Relaxed structures: HfCr2

Films of HfCr2 with (10-10) faces were cut to different thicknesses. Each has the bulk's composition, and bare surfaces. The in-plane lattice was held at the bulk's, and all atoms relaxed.

The (10-10) surface of HfCr2 (P63/mmc), 4.3 Å film, relaxed in r2SCAN:
12
Lattice="5.019 0 0 0 8.0555 0 0 0 15.9098" pbc="T T F"
Hf 0 0.446 6.511
Hf 0 3.582 6.511
Cr 2.509 2.014 6.852
Cr 1.082 6.042 7.364
Cr 3.937 6.042 7.364
Cr 2.509 0 7.955
Cr 2.509 4.028 7.955
Cr 1.082 2.014 8.546
Cr 3.937 2.014 8.546
Cr 2.509 6.042 9.057
Hf 0 4.473 9.399
Hf 0 7.61 9.399

The (10-10) surface of HfCr2 (P63/mmc), 4.3 Å film, relaxed in PBEsol:
12
Lattice="4.9876 0 0 0 7.9906 0 0 0 15.9098" pbc="T T F"
Hf 0 0.46 6.53
Hf 0 3.536 6.53
Cr 2.494 1.998 6.875
Cr 1.073 5.993 7.312
Cr 3.915 5.993 7.312
Cr 2.494 0 7.955
Cr 2.494 3.995 7.955
Cr 1.073 1.998 8.598
Cr 3.915 1.998 8.598
Cr 2.494 5.993 9.035
Hf 0 4.455 9.38
Hf 0 7.531 9.38

The (10-10) surface of HfCr2 (P63/mmc), 8.6 Å film, relaxed in r2SCAN:
24
Lattice="5.019 0 0 0 8.0555 0 0 0 20.2293" pbc="T T F"
Hf 0 0.439 6.502
Hf 0 3.589 6.502
Cr 2.509 2.014 6.817
Cr 1.188 6.042 7.257
Cr 3.831 6.042 7.257
Cr 2.509 4.182 7.915
Cr 2.509 7.902 7.915
Cr 1.223 2.014 8.612
Cr 3.796 2.014 8.612
Hf 0 4.527 9.406
Hf 0 7.556 9.406
Cr 2.509 6.042 9.526
Cr 0 2.014 10.703
Hf 2.509 0.5 10.824
Hf 2.509 3.528 10.824
Cr 1.286 6.042 11.617
Cr 3.733 6.042 11.617
Cr 0 0.154 12.315
Cr 0 3.874 12.315
Cr 1.322 2.014 12.972
Cr 3.697 2.014 12.972
Cr 0 6.042 13.412
Hf 2.509 4.467 13.727
Hf 2.509 7.617 13.727

The (10-10) surface of HfCr2 (P63/mmc), 8.6 Å film, relaxed in PBEsol:
24
Lattice="4.9876 0 0 0 7.9906 0 0 0 20.2293" pbc="T T F"
Hf 0 0.442 6.533
Hf 0 3.553 6.533
Cr 2.494 1.998 6.806
Cr 1.182 5.993 7.281
Cr 3.806 5.993 7.281
Cr 2.494 4.117 7.933
Cr 2.494 7.869 7.933
Cr 1.213 1.998 8.64
Cr 3.774 1.998 8.64
Hf 0 4.492 9.411
Hf 0 7.494 9.411
Cr 2.494 5.993 9.518
Cr 0 1.998 10.711
Hf 2.494 0.497 10.818
Hf 2.494 3.498 10.818
Cr 1.28 5.993 11.589
Cr 3.707 5.993 11.589
Cr 0 0.121 12.296
Cr 0 3.874 12.296
Cr 1.312 1.998 12.949
Cr 3.676 1.998 12.949
Cr 0 5.993 13.423
Hf 2.494 4.437 13.696
Hf 2.494 7.548 13.696

The (10-10) surface of HfCr2 (P63/mmc), 13.0 Å film, relaxed in r2SCAN:
36
Lattice="5.019 0 0 0 8.0555 0 0 0 24.5487" pbc="T T F"
Hf 0 0.445 6.495
Hf 0 3.582 6.495
Cr 2.509 2.014 6.813
Cr 1.19 6.042 7.23
Cr 3.829 6.042 7.23
Cr 2.509 4.163 7.915
Cr 2.509 7.92 7.915
Cr 1.22 2.014 8.621
Cr 3.799 2.014 8.621
Hf 0 4.523 9.375
Hf 0 7.56 9.375
Cr 2.509 6.042 9.466
Hf 2.509 0.485 10.812
Cr 0 2.014 10.783
Hf 2.509 3.543 10.812
Cr 1.263 6.042 11.565
Cr 3.756 6.042 11.565
Cr 0 0 12.274
Cr 0 4.028 12.274
Cr 1.263 2.014 12.983
Cr 3.756 2.014 12.983
Hf 2.509 4.513 13.737
Hf 2.509 7.57 13.737
Cr 0 6.042 13.765
Cr 2.509 2.014 15.083
Hf 0 0.496 15.174
Hf 0 3.532 15.174
Cr 1.22 6.042 15.927
Cr 3.799 6.042 15.927
Cr 2.509 0.135 16.634
Cr 2.509 3.892 16.634
Cr 1.19 2.014 17.319
Cr 3.829 2.014 17.319
Cr 2.509 6.042 17.736
Hf 0 4.473 18.053
Hf 0 7.61 18.053

The (10-10) surface of HfCr2 (P63/mmc), 13.0 Å film, relaxed in PBEsol:
36
Lattice="4.9876 0 0 0 7.9906 0 0 0 24.5487" pbc="T T F"
Hf 0 0.449 6.535
Hf 0 3.546 6.535
Cr 2.494 1.998 6.813
Cr 1.179 5.993 7.27
Cr 3.809 5.993 7.27
Cr 2.494 4.096 7.944
Cr 2.494 7.89 7.944
Cr 1.21 1.998 8.663
Cr 3.778 1.998 8.663
Hf 0 4.487 9.394
Hf 0 7.499 9.394
Cr 2.494 5.993 9.468
Hf 2.494 0.482 10.822
Cr 0 1.998 10.79
Hf 2.494 3.513 10.822
Cr 1.254 5.993 11.565
Cr 3.734 5.993 11.565
Cr 0 0 12.274
Cr 0 3.995 12.274
Cr 1.254 1.998 12.984
Cr 3.734 1.998 12.984
Hf 2.494 4.477 13.726
Hf 2.494 7.509 13.726
Cr 0 5.993 13.759
Cr 2.494 1.998 15.08
Hf 0 0.492 15.155
Hf 0 3.503 15.155
Cr 1.21 5.993 15.886
Cr 3.778 5.993 15.886
Cr 2.494 0.101 16.605
Cr 2.494 3.895 16.605
Cr 1.179 1.998 17.279
Cr 3.809 1.998 17.279
Cr 2.494 5.993 17.736
Hf 0 4.444 18.014
Hf 0 7.542 18.014
